Relaxed structures: La6CN2

Films of La6CN2 were cut with (001), (100) or (110) faces. Each has the bulk's composition, and bare surfaces. Indices refer to the conventional cell of the ordered crystal (P-1). The in-plane lattice was held at the bulk's, and all atoms relaxed.

The (001) surface of La6CN2 (P-1), 8.3 Å film, relaxed in PBEsol:
9
Lattice="3.6371 -0.0014 0 -0.2347 7.6736 0 0 0 19.0303" pbc="T T F"
La 1.585 6.43 6.575
La 1.587 3.151 7.036
N 3.406 4.988 6.965
La 3.414 1.351 9.493
C 1.591 3.159 9.515
La 3.404 4.965 9.538
La 1.595 3.167 11.995
N 3.413 1.328 12.066
La 1.362 7.561 12.455

The (100) surface of La6CN2 (P-1), 10.7 Å film, relaxed in PBEsol:
27
Lattice="7.6772 0.001 0 -3.1086 8.4403 0 0 0 23.4733" pbc="T T F"
La 4.76 0.54 6.996
La 2.029 4.592 7.114
N 2.056 6.805 7.426
La -1.284 3.625 8.165
C 6.651 1.217 8.324
La 4.187 7.18 8.503
N 0.965 4.149 9.197
La 1.288 1.629 9.405
La 0.772 6.68 9.553
La 5.632 1.033 10.633
La 3.214 4.515 10.57
N 2.962 6.991 10.625
La -0.101 3.964 11.564
C 0.22 1.452 11.737
La -2.568 7.381 11.909
La 2.484 1.873 12.84
N 2.046 4.356 12.848
La 1.794 6.832 12.903
La 4.236 4.666 13.921
La 6.828 1.277 14.068
N 4.043 7.197 14.276
La 0.821 4.166 14.97
C 1.465 1.689 15.149
La -1.385 7.72 15.308
N 2.952 4.541 16.047
La 2.979 6.755 16.359
La 3.356 2.366 16.478

The (110) surface of La6CN2 (P-1), 9.2 Å film, relaxed in PBEsol:
27
Lattice="8.5963 0.0003 0 -2.1045 8.7449 0 0 0 20.61" pbc="T T F"
La 5.447 4.921 6.936
La -0.937 7.86 6.927
La 3.291 2.027 7.002
N 1.107 1.406 7.497
N 3.257 4.302 7.516
C 5.44 7.247 7.499
La 2.897 6.824 7.833
La 7.224 1.049 7.875
La 0.795 3.913 7.917
La 1.356 1.221 10.063
La 3.534 4.103 10.088
La 5.707 7.037 10.054
N 7.491 0.801 10.276
N 1.046 3.722 10.334
C 3.216 6.634 10.305
La 5.002 0.42 10.522
La 7.18 3.302 10.547
La 0.725 6.231 10.556
La 7.741 0.61 12.693
La 1.313 3.474 12.735
La 3.535 6.443 12.777
N 5.279 0.221 13.094
N 7.43 3.117 13.113
C 0.992 6.021 13.111
La 5.245 2.496 13.608
La -1.227 5.407 13.683
La 0.985 8.347 13.674
